Relaxed structures: Sc2SbTe

In Sc2SbTe, every Sc atom was replaced by In or Lu. Each began in the structure of Sc2SbTe, and the atoms and the lattice relaxed within its symmetry.

Sc2SbTe (P4/mmm), relaxed in PBEsol (VASP):
{"group": "P4/mmm", "cell": {"a": 4.107, "c": 5.798}, "sites": [["Sb", "1b", 0, 0, 0.5], ["Sc", "1a", 0, 0, 0], ["Sc", "1d", 0.5, 0.5, 0.5], ["Te", "1c", 0.5, 0.5, 0]]}

Sc2SbTe (P4/mmm), relaxed in LDA (GPAW):
{"group": "P4/mmm", "cell": {"a": 4.057, "c": 5.728}, "sites": [["Sb", "1b", 0, 0, 0.5], ["Sc", "1a", 0, 0, 0], ["Sc", "1d", 0.5, 0.5, 0.5], ["Te", "1c", 0.5, 0.5, 0]]}

Sc2SbTe (P4/mmm), relaxed in OFR2 (VASP):
{"group": "P4/mmm", "cell": {"a": 4.123, "c": 5.82}, "sites": [["Sb", "1b", 0, 0, 0.5], ["Sc", "1a", 0, 0, 0], ["Sc", "1d", 0.5, 0.5, 0.5], ["Te", "1c", 0.5, 0.5, 0]]}

Sc2SbTe (P4/mmm), relaxed in WC (SIESTA):
{"group": "P4/mmm", "cell": {"a": 4.115, "c": 5.811}, "sites": [["Sb", "1b", 0, 0, 0.5], ["Sc", "1a", 0, 0, 0], ["Sc", "1d", 0.5, 0.5, 0.5], ["Te", "1c", 0.5, 0.5, 0]]}

In2SbTe (P4/mmm), relaxed in PBEsol (VASP):
{"group": "P4/mmm", "cell": {"a": 4.318, "c": 6.058}, "sites": [["In", "1a", 0, 0, 0], ["In", "1d", 0.5, 0.5, 0.5], ["Sb", "1b", 0, 0, 0.5], ["Te", "1c", 0.5, 0.5, 0]]}

In2SbTe (P4/mmm), relaxed in LDA (GPAW):
{"group": "P4/mmm", "cell": {"a": 4.263, "c": 5.993}, "sites": [["In", "1a", 0, 0, 0], ["In", "1d", 0.5, 0.5, 0.5], ["Sb", "1b", 0, 0, 0.5], ["Te", "1c", 0.5, 0.5, 0]]}

In2SbTe (P4/mmm), relaxed in OFR2 (VASP):
{"group": "P4/mmm", "cell": {"a": 4.319, "c": 6.054}, "sites": [["In", "1a", 0, 0, 0], ["In", "1d", 0.5, 0.5, 0.5], ["Sb", "1b", 0, 0, 0.5], ["Te", "1c", 0.5, 0.5, 0]]}

In2SbTe (P4/mmm), relaxed in WC (SIESTA):
{"group": "P4/mmm", "cell": {"a": 4.337, "c": 6.095}, "sites": [["In", "1a", 0, 0, 0], ["In", "1d", 0.5, 0.5, 0.5], ["Sb", "1b", 0, 0, 0.5], ["Te", "1c", 0.5, 0.5, 0]]}

Lu2SbTe (P4/mmm), relaxed in LDA (GPAW):
{"group": "P4/mmm", "cell": {"a": 4.177, "c": 5.894}, "sites": [["Lu", "1a", 0, 0, 0], ["Lu", "1d", 0.5, 0.5, 0.5], ["Sb", "1b", 0, 0, 0.5], ["Te", "1c", 0.5, 0.5, 0]]}

Lu2SbTe (P4/mmm), relaxed in r2SCAN (VASP):
{"group": "P4/mmm", "cell": {"a": 4.286, "c": 6.042}, "sites": [["Lu", "1a", 0, 0, 0], ["Lu", "1d", 0.5, 0.5, 0.5], ["Sb", "1b", 0, 0, 0.5], ["Te", "1c", 0.5, 0.5, 0]]}

Lu2SbTe (P4/mmm), relaxed in OFR2 (VASP):
{"group": "P4/mmm", "cell": {"a": 4.233, "c": 5.972}, "sites": [["Lu", "1a", 0, 0, 0], ["Lu", "1d", 0.5, 0.5, 0.5], ["Sb", "1b", 0, 0, 0.5], ["Te", "1c", 0.5, 0.5, 0]]}

Lu2SbTe (P4/mmm), relaxed in WC (SIESTA):
{"group": "P4/mmm", "cell": {"a": 4.235, "c": 5.975}, "sites": [["Lu", "1a", 0, 0, 0], ["Lu", "1d", 0.5, 0.5, 0.5], ["Sb", "1b", 0, 0, 0.5], ["Te", "1c", 0.5, 0.5, 0]]}

In2SbTe (P4/mmm), held on the lattice of Sc2SbTe, relaxed in PBEsol (VASP):
{"group": "P4/mmm", "cell": {"a": 4.107, "c": 5.798}, "sites": [["In", "1a", 0, 0, 0], ["In", "1d", 0.5, 0.5, 0.5], ["Sb", "1b", 0, 0, 0.5], ["Te", "1c", 0.5, 0.5, 0]]}

In2SbTe (P4/mmm), held on the lattice of Sc2SbTe, relaxed in LDA (GPAW):
{"group": "P4/mmm", "cell": {"a": 4.057, "c": 5.728}, "sites": [["In", "1a", 0, 0, 0], ["In", "1d", 0.5, 0.5, 0.5], ["Sb", "1b", 0, 0, 0.5], ["Te", "1c", 0.5, 0.5, 0]]}

In2SbTe (P4/mmm), held on the lattice of Sc2SbTe, relaxed in r2SCAN (VASP):
{"group": "P4/mmm", "cell": {"a": 4.165, "c": 5.88}, "sites": [["In", "1a", 0, 0, 0], ["In", "1d", 0.5, 0.5, 0.5], ["Sb", "1b", 0, 0, 0.5], ["Te", "1c", 0.5, 0.5, 0]]}

In2SbTe (P4/mmm), held on the lattice of Sc2SbTe, relaxed in OFR2 (VASP):
{"group": "P4/mmm", "cell": {"a": 4.123, "c": 5.82}, "sites": [["In", "1a", 0, 0, 0], ["In", "1d", 0.5, 0.5, 0.5], ["Sb", "1b", 0, 0, 0.5], ["Te", "1c", 0.5, 0.5, 0]]}

In2SbTe (P4/mmm), held on the lattice of Sc2SbTe, relaxed in WC (SIESTA):
{"group": "P4/mmm", "cell": {"a": 4.115, "c": 5.811}, "sites": [["In", "1a", 0, 0, 0], ["In", "1d", 0.5, 0.5, 0.5], ["Sb", "1b", 0, 0, 0.5], ["Te", "1c", 0.5, 0.5, 0]]}
